Relaxed structures: MgSc4Zr

In MgSc4Zr, one Sc atom in 16 (next to 8 Sc and 4 Zr) was replaced by Nb or Lu. All runs used one cell of 24 atoms, in which the atoms and the lattice relaxed.

MgSc4Zr (P4/mmm), relaxed in r2SCAN+SOC:
{"group": "P4/mmm", "cell": {"a": 3.246, "c": 13.721}, "sites": [["Mg", "1a", 0, 0, 0], ["Sc", "2g", 0, 0, 0.3369], ["Sc", "2h", 0.5, 0.5, 0.1631], ["Zr", "1d", 0.5, 0.5, 0.5]]}

MgSc4Zr (P4/mmm), relaxed in HSE06:
{"group": "P4/mmm", "cell": {"a": 3.235, "c": 13.907}, "sites": [["Mg", "1a", 0, 0, 0], ["Sc", "2g", 0, 0, 0.3372], ["Sc", "2h", 0.5, 0.5, 0.1622], ["Zr", "1d", 0.5, 0.5, 0.5]]}

Nb substituting for Sc (next to 8 Sc and 4 Zr) in MgSc4Zr (P4/mmm), 1 in 16, relaxed in r2SCAN:
{"group": "I4mm", "cell": {"a": 6.475, "c": 27.095}, "sites": [["Mg", "2a", 0, 0, 0.0002], ["Mg", "2a", 0, 0, 0.5026], ["Mg", "4b", 0, 0.5, 0.0018], ["Nb", "2a", 0, 0, 0.1653], ["Sc", "2a", 0, 0, 0.3307], ["Sc", "2a", 0, 0, 0.6683], ["Sc", "2a", 0, 0, 0.8302], ["Sc", "4b", 0, 0.5, 0.1668], ["Sc", "4b", 0, 0.5, 0.3297], ["Sc", "8c", 0.2431, 0.2431, 0.0851], ["Sc", "8c", 0.2492, 0.2492, 0.4189], ["Zr", "8c", 0.2455, 0.2455, 0.2476]]}

Nb substituting for Sc (next to 8 Sc and 4 Zr) in MgSc4Zr (P4/mmm), 1 in 16, relaxed in PBEsol:
{"group": "I4mm", "cell": {"a": 6.361, "c": 26.885}, "sites": [["Mg", "2a", 0, 0, 0.5021], ["Mg", "2a", 0, 0, 0.9999], ["Mg", "4b", 0, 0.5, 0.0015], ["Nb", "2a", 0, 0, 0.1662], ["Sc", "2a", 0, 0, 0.3308], ["Sc", "2a", 0, 0, 0.6685], ["Sc", "2a", 0, 0, 0.8301], ["Sc", "4b", 0, 0.5, 0.1673], ["Sc", "4b", 0, 0.5, 0.3298], ["Sc", "8c", 0.2433, 0.2433, 0.0862], ["Sc", "8c", 0.2493, 0.2493, 0.4173], ["Zr", "8c", 0.2465, 0.2465, 0.2478]]}

Nb substituting for Sc (next to 8 Sc and 4 Zr) in MgSc4Zr (P4/mmm), 1 in 16, relaxed in r2SCAN+SOC:
{"group": "I4mm", "cell": {"a": 6.477, "c": 27.095}, "sites": [["Mg", "2a", 0, 0, 0.0002], ["Mg", "2a", 0, 0, 0.5025], ["Mg", "4b", 0, 0.5, 0.0018], ["Nb", "2a", 0, 0, 0.1653], ["Sc", "2a", 0, 0, 0.3308], ["Sc", "2a", 0, 0, 0.6683], ["Sc", "2a", 0, 0, 0.8303], ["Sc", "4b", 0, 0.5, 0.1668], ["Sc", "4b", 0, 0.5, 0.3298], ["Sc", "8c", 0.2431, 0.2431, 0.0851], ["Sc", "8c", 0.2493, 0.2493, 0.4189], ["Zr", "8c", 0.2453, 0.2453, 0.2475]]}

Nb substituting for Sc (next to 8 Sc and 4 Zr) in MgSc4Zr (P4/mmm), 1 in 16, relaxed in HSE06:
{"group": "I4mm", "cell": {"a": 6.514, "c": 26.939}, "sites": [["Mg", "2a", 0, 0, 0.0001], ["Mg", "2a", 0, 0, 0.5031], ["Mg", "4b", 0, 0.5, 0.0021], ["Nb", "2a", 0, 0, 0.1618], ["Sc", "2a", 0, 0, 0.3296], ["Sc", "2a", 0, 0, 0.669], ["Sc", "2a", 0, 0, 0.8297], ["Sc", "4b", 0, 0.5, 0.1665], ["Sc", "4b", 0, 0.5, 0.3289], ["Sc", "8c", 0.2411, 0.2411, 0.0849], ["Sc", "8c", 0.2488, 0.2488, 0.4201], ["Zr", "8c", 0.2492, 0.2492, 0.7479]]}

Lu substituting for Sc (next to 8 Sc and 4 Zr) in MgSc4Zr (P4/mmm), 1 in 16, relaxed in r2SCAN:
{"group": "I4mm", "cell": {"a": 6.508, "c": 27.492}, "sites": [["Lu", "2a", 0, 0, 0.1675], ["Mg", "2a", 0, 0, 0.4995], ["Mg", "2a", 0, 0, 0.9998], ["Mg", "4b", 0, 0.5, 0.4996], ["Sc", "2a", 0, 0, 0.3316], ["Sc", "2a", 0, 0, 0.669], ["Sc", "2a", 0, 0, 0.8322], ["Sc", "4b", 0, 0.5, 0.1685], ["Sc", "4b", 0, 0.5, 0.3319], ["Sc", "8c", 0.2488, 0.2488, 0.5807], ["Sc", "8c", 0.25, 0.25, 0.4186], ["Zr", "8c", 0.2478, 0.2478, 0.7508]]}

Lu substituting for Sc (next to 8 Sc and 4 Zr) in MgSc4Zr (P4/mmm), 1 in 16, relaxed in PBEsol:
{"group": "I4mm", "cell": {"a": 6.399, "c": 27.177}, "sites": [["Lu", "2a", 0, 0, 0.168], ["Mg", "2a", 0, 0, 0.4995], ["Mg", "2a", 0, 0, 0.9999], ["Mg", "4b", 0, 0.5, 0.4996], ["Sc", "2a", 0, 0, 0.3312], ["Sc", "2a", 0, 0, 0.6693], ["Sc", "2a", 0, 0, 0.8317], ["Sc", "4b", 0, 0.5, 0.1689], ["Sc", "4b", 0, 0.5, 0.3314], ["Sc", "8c", 0.2487, 0.2487, 0.5825], ["Sc", "8c", 0.2499, 0.2499, 0.417], ["Zr", "8c", 0.2485, 0.2485, 0.7507]]}

Lu substituting for Sc (next to 8 Sc and 4 Zr) in MgSc4Zr (P4/mmm), 1 in 16, relaxed in r2SCAN+SOC:
{"group": "I4mm", "cell": {"a": 6.508, "c": 27.484}, "sites": [["Lu", "2a", 0, 0, 0.1676], ["Mg", "2a", 0, 0, 0.4995], ["Mg", "2a", 0, 0, 0.9999], ["Mg", "4b", 0, 0.5, 0.4996], ["Sc", "2a", 0, 0, 0.3316], ["Sc", "2a", 0, 0, 0.6689], ["Sc", "2a", 0, 0, 0.8321], ["Sc", "4b", 0, 0.5, 0.1685], ["Sc", "4b", 0, 0.5, 0.3319], ["Sc", "8c", 0.2489, 0.2489, 0.5808], ["Sc", "8c", 0.25, 0.25, 0.4186], ["Zr", "8c", 0.248, 0.248, 0.7508]]}

Lu substituting for Sc (next to 8 Sc and 4 Zr) in MgSc4Zr (P4/mmm), 1 in 16, relaxed in HSE06:
{"group": "I4mm", "cell": {"a": 6.535, "c": 27.527}, "sites": [["Lu", "2a", 0, 0, 0.165], ["Mg", "2a", 0, 0, 0.5], ["Mg", "2a", 0, 0, 0.9995], ["Mg", "4b", 0, 0.5, 0.4997], ["Sc", "2a", 0, 0, 0.3316], ["Sc", "2a", 0, 0, 0.6702], ["Sc", "2a", 0, 0, 0.8319], ["Sc", "4b", 0, 0.5, 0.1687], ["Sc", "4b", 0, 0.5, 0.3312], ["Sc", "8c", 0.2494, 0.2494, 0.5801], ["Sc", "8c", 0.2495, 0.2495, 0.4195], ["Zr", "8c", 0.2415, 0.2415, 0.7511]]}
